Relaxed structures: Sc4SiPS2

The outermost plane of Sc on both faces of a (100) film of Sc4SiPS2 was replaced by Al, In or Lu. The film has 32 atoms in its cell. They relaxed, at the in-plane lattice that an earlier step gave it.

A (100) film of Sc4SiPS2, about 10 Å thick, relaxed in PBEsol:
32
Lattice="5.2376 0 0 0 10.4898 0 0 0 20.8561" pbc="T T F"
Si 2.619 5.25 6.295
S 2.619 0.02 6.416
S 0 2.591 6.444
P 0 7.875 6.412
Sc 0 5.256 6.595
Sc 2.619 7.894 6.632
Sc 0 10.454 6.645
Sc 2.619 2.626 6.665
Sc 2.619 5.226 9.043
Sc 2.619 0.021 9.136
Sc 0 2.621 9.124
S 0 5.247 9.114
Sc 0 7.865 9.101
S 2.619 7.859 9.134
P 2.619 2.63 9.164
Si 0 10.485 9.187
S 2.619 0.002 11.742
S 0 2.614 11.722
Si 2.619 5.24 11.67
Sc 0 5.266 11.721
P 0 7.875 11.692
Sc 2.619 7.866 11.732
Sc 2.619 2.62 11.755
Sc 0 10.471 11.813
Sc 0 2.649 14.224
Sc 2.619 5.209 14.211
Sc 0 7.871 14.191
Sc 2.619 0.011 14.262
P 2.619 2.63 14.445
S 0 5.265 14.44
S 2.619 7.836 14.412
Si 0 0.005 14.561

A (100) film of Sc4SiPS2, about 10 Å thick, relaxed in r2SCAN:
32
Lattice="5.2376 0 0 0 10.4898 0 0 0 20.8561" pbc="T T F"
Si 2.619 5.244 6.218
S 2.619 0.022 6.349
S 0 2.586 6.39
P 0 7.882 6.355
Sc 0 5.261 6.522
Sc 2.619 2.642 6.611
Sc 2.619 7.876 6.558
Sc 0 10.449 6.608
Sc 2.619 5.221 9.024
Sc 2.619 0.025 9.12
Sc 0 2.611 9.107
P 2.619 2.63 9.14
S 0 5.248 9.082
Sc 0 7.878 9.083
S 2.619 7.858 9.102
Si 0 10.486 9.169
Si 2.619 5.241 11.688
Sc 0 5.27 11.736
P 0 7.875 11.716
Sc 2.619 7.856 11.749
S 2.619 0.003 11.774
S 0 2.613 11.754
Sc 2.619 2.633 11.773
Sc 0 10.466 11.832
Sc 2.619 5.205 14.248
Sc 0 7.887 14.246
Sc 2.619 0.016 14.334
Sc 0 2.631 14.298
P 2.619 2.637 14.501
S 0 5.267 14.507
S 2.619 7.83 14.466
Si 0 -0.001 14.638

A (100) film of Sc4SiPS2, about 10 Å thick, with Al for the outermost Sc, relaxed in PBEsol:
32
Lattice="5.2376 0 0 0 10.4898 0 0 0 21.2654" pbc="T T F"
Si 2.619 5.08 6.341
Al 0 5.608 6.522
P 0 8.069 6.572
S 2.619 0.212 6.697
S 0 2.368 6.689
Al 2.619 7.57 6.795
Al 2.619 2.603 6.987
Al 0 0.016 7.072
S 0 5.232 9.199
Sc 2.619 5.197 9.181
Sc 0 7.873 9.25
Sc 2.619 0.023 9.327
Sc 0 2.611 9.285
S 2.619 7.872 9.263
P 2.619 2.611 9.381
Si 0 10.485 9.491
Si 2.619 5.24 11.774
Sc 0 5.267 11.939
P 0 7.856 11.884
S 0 2.628 12.002
Sc 2.619 2.628 12.016
Sc 2.619 7.856 11.981
Sc 0 10.442 12.084
S 2.619 10.477 12.067
Al 2.619 5.261 14.193
Al 0 7.848 14.279
Al 0 2.325 14.471
S 0 5.457 14.568
S 2.619 7.613 14.577
Al 2.619 0.363 14.743
P 2.619 2.824 14.694
Si 0 10.325 14.924

A (100) film of Sc4SiPS2, about 10 Å thick, with Al for the outermost Sc, relaxed in r2SCAN:
32
Lattice="5.2376 0 0 0 10.4898 0 0 0 21.2654" pbc="T T F"
Al 0 5.689 6.221
Si 2.619 5.07 6.273
P 0 8.09 6.519
S 2.619 0.265 6.63
S 0 2.34 6.638
Al 2.619 7.518 6.774
Al 2.619 2.614 6.95
Al 0 0.022 7.023
Sc 0 2.601 9.245
S 0 5.222 9.236
Sc 2.619 5.182 9.187
S 2.619 7.85 9.224
Sc 0 7.863 9.229
Sc 2.619 0.02 9.291
P 2.619 2.61 9.353
Si 0 10.472 9.44
Si 2.619 5.227 11.825
P 0 7.855 11.913
S 0 2.605 12.042
Sc 2.619 2.619 12.036
Sc 0 5.265 11.975
Sc 2.619 7.846 12.02
S 2.619 10.467 12.029
Sc 0 10.427 12.079
Al 2.619 5.267 14.242
Al 0 7.859 14.316
Al 0 2.273 14.491
S 0 5.51 14.635
S 2.619 7.585 14.628
P 2.619 2.845 14.747
Al 2.619 0.444 15.044
Si 0 10.315 14.993

A (100) film of Sc4SiPS2, about 10 Å thick, with In for the outermost Sc, relaxed in PBEsol:
32
Lattice="5.2376 0 0 0 10.4898 0 0 0 21.2654" pbc="T T F"
In 0 5.302 5.901
Si 2.619 5.181 6.195
In 2.619 7.815 6.442
P 0 7.933 6.505
S 2.619 0.054 6.607
S 0 2.547 6.639
In 2.619 2.662 6.742
In 0 10.453 6.921
Sc 2.619 5.224 9.13
Sc 0 7.851 9.205
Sc 2.619 0.02 9.321
Sc 0 2.645 9.266
S 0 5.241 9.259
S 2.619 7.872 9.312
P 2.619 2.628 9.391
Si 0 -0.001 9.521
Si 2.619 5.244 11.745
Sc 0 5.265 11.944
P 0 7.873 11.875
S 0 2.627 11.954
Sc 2.619 7.89 11.999
S 2.619 10.486 12.006
Sc 2.619 2.606 12.06
Sc 0 10.469 12.135
In 2.619 5.208 14.344
In 0 7.907 14.524
S 2.619 7.792 14.626
S 0 5.299 14.659
In 0 2.571 14.823
P 2.619 2.688 14.761
Si 0 10.426 15.07
In 2.619 0.057 15.364

A (100) film of Sc4SiPS2, about 10 Å thick, with In for the outermost Sc, relaxed in r2SCAN:
32
Lattice="5.2376 0 0 0 10.4898 0 0 0 21.2654" pbc="T T F"
In 0 5.312 5.784
Si 2.619 5.175 6.104
In 2.619 7.809 6.341
S 2.619 0.064 6.539
P 0 7.937 6.458
S 0 2.533 6.593
In 2.619 2.669 6.67
In 0 10.448 6.884
Sc 2.619 5.221 9.115
Sc 0 2.636 9.24
Sc 0 7.863 9.184
Sc 2.619 0.021 9.293
S 0 5.245 9.259
S 2.619 7.866 9.29
P 2.619 2.632 9.353
Si 0 10.488 9.492
Si 2.619 5.243 11.773
P 0 7.876 11.913
S 2.619 0 12.006
S 0 2.621 11.976
Sc 0 5.266 11.972
Sc 2.619 7.881 12.026
Sc 2.619 2.618 12.082
Sc 0 10.466 12.151
In 2.619 5.203 14.381
In 0 7.914 14.596
S 0 5.309 14.727
S 2.619 7.778 14.672
P 2.619 2.692 14.807
In 0 2.564 14.924
Si 0 10.42 15.162
In 2.619 0.067 15.482

A (100) film of Sc4SiPS2, about 10 Å thick, with Lu for the outermost Sc, relaxed in PBEsol:
32
Lattice="5.2376 0 0 0 10.4898 0 0 0 21.2654" pbc="T T F"
Si 2.619 5.246 6.395
S 2.619 0.021 6.503
P 0 7.876 6.543
S 0 2.594 6.578
Lu 0 5.24 6.718
Lu 2.619 2.607 6.809
Lu 2.619 7.908 6.767
Lu 0 10.475 6.785
Sc 2.619 5.219 9.224
Sc 0 2.618 9.346
S 0 5.247 9.314
Sc 0 7.873 9.291
S 2.619 7.859 9.34
Sc 2.619 0.023 9.367
P 2.619 2.627 9.389
Si 0 10.487 9.412
S 0 2.614 11.925
Si 2.619 5.242 11.853
Sc 0 5.268 11.898
P 0 7.872 11.877
Sc 2.619 7.863 11.919
S 2.619 0.002 11.952
Sc 2.619 2.628 11.975
Sc 0 10.463 12.042
Lu 0 2.663 14.498
Lu 2.619 5.23 14.481
Lu 0 7.852 14.456
Lu 2.619 10.485 14.548
P 2.619 2.631 14.722
S 2.619 7.839 14.688
S 0 5.266 14.762
Si 0 0.001 14.87

A (100) film of Sc4SiPS2, about 10 Å thick, with Lu for the outermost Sc, relaxed in r2SCAN:
32
Lattice="5.2376 0 0 0 10.4898 0 0 0 21.2654" pbc="T T F"
Si 2.619 5.239 6.304
S 2.619 0.025 6.405
S 0 2.588 6.524
P 0 7.884 6.491
Lu 0 5.245 6.639
Lu 2.619 7.893 6.687
Lu 0 10.471 6.743
Lu 2.619 2.62 6.752
Sc 2.619 5.215 9.207
Sc 0 2.606 9.338
S 0 5.248 9.274
Sc 0 7.886 9.276
S 2.619 7.859 9.301
Sc 2.619 0.026 9.369
P 2.619 2.626 9.361
Si 0 10.488 9.391
Si 2.619 5.243 11.874
Sc 0 5.271 11.897
P 0 7.871 11.904
Sc 2.619 7.851 11.928
S 2.619 0.003 11.991
S 0 2.614 11.964
Sc 2.619 2.642 11.989
Sc 0 10.46 12.058
Lu 2.619 5.226 14.522
Lu 0 7.865 14.513
Lu 2.619 0 14.626
Lu 0 2.648 14.579
S 2.619 7.833 14.741
P 2.619 2.639 14.774
S 0 5.27 14.86
Si 0 10.484 14.962
